Relaxed structures: AuSn2Sb

Films of AuSn2Sb with (10-10) faces were cut to different thicknesses. Each has the bulk's composition, and bare surfaces. Indices refer to the conventional cell of the ordered crystal (R-3m). The in-plane lattice was held at the bulk's, and all atoms relaxed.

AuSn2Sb (R-3m), relaxed in PBEsol:
{"group": "R-3m", "cell": {"a": 4.192, "c": 19.791}, "sites": [["Au", "3a", 0, 0, 0], ["Sb", "3b", 0, 0, 0.5], ["Sn", "6c", 0, 0, 0.2597]]}

The (10-10) surface of AuSn2Sb (R-3m), 3.6 Å film, relaxed in PBEsol:
12
Lattice="19.7907 0 0 0 4.1924 0 0 0 15.4205" pbc="T T F"
Sn 12.15 2.096 6.123
Sb 15.549 2.096 6.597
Sn 9.741 0 6.943
Sn 1.259 2.096 7.327
Au 18.355 2.096 7.581
Sb 3.298 0 7.71
Au 13.194 0 7.71
Au 8.033 2.096 7.839
Sn 5.338 2.096 8.093
Sn 16.647 0 8.477
Sb 10.839 2.096 8.824
Sn 14.237 2.096 9.298

The (10-10) surface of AuSn2Sb (R-3m), 4.8 Å film, relaxed in PBEsol:
16
Lattice="19.7907 0 0 0 4.1924 0 0 0 16.6307" pbc="T T F"
Sn 1.609 2.096 5.822
Sb 3.616 0 6.212
Sb 17.289 2.096 6.419
Sn 6.871 0 6.948
Au 5.103 2.096 7.22
Sn 11.421 2.096 8
Au 19.78 2.096 7.954
Sn 15.007 2.096 8.269
Sn 17.978 0 8.362
Sn 1.773 0 8.631
Au 13.205 0 8.676
Au 8.091 0 9.411
Sn 6.323 2.096 9.683
Sb 15.696 0 10.212
Sb 9.578 2.096 10.419
Sn 11.585 0 10.809

The (10-10) surface of AuSn2Sb (R-3m), 6.1 Å film, relaxed in PBEsol:
20
Lattice="19.7907 0 0 0 4.1924 0 0 0 17.8409" pbc="T T F"
Sn 19.644 2.096 6.108
Au 6.48 2.096 7.086
Sn 12.339 2.096 7.144
Sb 1.767 0 7.246
Sb 15.627 2.096 7.398
Sn 3.917 2.096 7.595
Sn 17.969 0 7.672
Sn 7.963 0 7.864
Au 13.872 0 8.095
Au 0 2.096 8.92
Sb 9.895 2.096 8.92
Au 5.919 0 9.746
Sn 11.828 0 9.977
Sn 1.821 0 10.169
Sn 15.874 2.096 10.246
Sb 4.164 2.096 10.443
Sb 18.024 0 10.595
Sn 7.451 2.096 10.697
Au 13.311 2.096 10.755
Sn 0.147 2.096 11.733

The (10-10) surface of AuSn2Sb (R-3m), 6.1 Å film, relaxed in r2SCAN:
20
Lattice="20.0592 0 0 0 4.219 0 0 0 17.8409" pbc="T T F"
Sn 19.932 2.109 6.137
Au 6.618 2.109 6.893
Sn 12.443 2.109 7.074
Sb 1.891 0 7.174
Sn 4.026 2.109 7.381
Sb 15.801 2.109 7.599
Sn 18.191 0 7.736
Sn 8.036 0 7.883
Au 13.966 0 7.995
Au 0 2.109 8.92
Sb 10.03 2.109 8.92
Au 6.094 0 9.846
Sn 12.023 0 9.958
Sn 1.868 0 10.105
Sb 4.259 2.109 10.242
Sn 16.033 2.109 10.46
Sb 18.168 0 10.667
Sn 7.616 2.109 10.767
Au 13.441 2.109 10.947
Sn 0.127 2.109 11.704

The (10-10) surface of AuSn2Sb (R-3m), 7.3 Å film, relaxed in PBEsol:
24
Lattice="19.7907 0 0 0 4.1924 0 0 0 19.0512" pbc="T T F"
Sn 3.064 2.096 5.405
Sb 5.127 0 5.698
Sb 18.207 2.096 5.705
Sn 19.237 0 7.402
Au 1.271 2.096 7.461
Au 5.142 2.096 7.596
Sn 16.416 2.096 7.953
Sn 13.107 2.096 8.09
Sn 2.984 0 8.285
Au 14.835 0 8.707
Sn 6.338 0 8.964
Sb 8.789 2.096 9.249
Sb 17.598 0 9.802
Sn 0.259 2.096 10.087
Au 11.553 2.096 10.344
Sn 3.613 2.096 10.766
Sn 13.281 0 10.961
Sn 9.972 0 11.098
Au 1.455 0 11.455
Au 5.326 0 11.59
Sn 7.151 2.096 11.649
Sb 8.181 0 13.346
Sb 1.47 2.096 13.353
Sn 3.533 0 13.646

The (10-10) surface of AuSn2Sb (R-3m), 7.3 Å film, relaxed in r2SCAN:
24
Lattice="20.0592 0 0 0 4.219 0 0 0 19.0512" pbc="T T F"
Sn 2.886 2.109 5.345
Sb 4.973 0 5.484
Sb 18.342 2.109 5.848
Au 5.306 2.109 7.366
Sn 19.516 0 7.472
Au 1.334 2.109 7.638
Sn 13.35 2.109 8.049
Sn 3.148 0 8.14
Sn 16.657 2.109 8.149
Sn 6.391 0 8.802
Au 15.015 0 8.776
Sb 8.868 2.109 9.13
Sb 17.877 0 9.921
Sn 0.295 2.109 10.249
Au 11.731 2.109 10.275
Sn 10.089 0 10.902
Sn 3.538 2.109 10.911
Sn 13.396 0 11.002
Au 5.352 0 11.414
Sn 7.23 2.109 11.579
Au 1.381 0 11.685
Sb 8.403 0 13.203
Sb 1.713 2.109 13.567
Sn 3.801 0 13.706
